Relaxed structures: Zr2Cu3Ga

In Zr2Cu3Ga, a fraction x of the Ga atoms was replaced by Al. Every composition used one cell of 12 atoms with 2 of these sites, and the atoms and the lattice relaxed.

Zr4Cu6AlGa (Fmm2), relaxed in PBEsol (Quantum ESPRESSO):
{"group": "Fmm2", "cell": {"a": 5.633, "b": 8.664, "c": 14.993}, "sites": [["Al", "4a", 0, 0, 0.6654], ["Cu", "4a", 0, 0, 0.1661], ["Cu", "4a", 0, 0, 0.8328], ["Cu", "8c", 0, 0.2492, 0.4174], ["Cu", "8c", 0, 0.2497, 0.5838], ["Ga", "4a", 0, 0, 0.3331], ["Zr", "8b", 0.25, 0.25, 0.2515], ["Zr", "8d", 0.2426, 0, 0.9986]]}

Zr2Cu3Al (Fmmm), relaxed in PBEsol (Quantum ESPRESSO):
{"group": "Fmmm", "cell": {"a": 5.602, "b": 8.71, "c": 15.061}, "sites": [["Al", "8i", 0, 0, 0.3338], ["Cu", "8i", 0, 0, 0.1667], ["Cu", "16m", 0, 0.2492, 0.4167], ["Zr", "8f", 0.25, 0.25, 0.25], ["Zr", "8g", 0.2421, 0, 0]]}
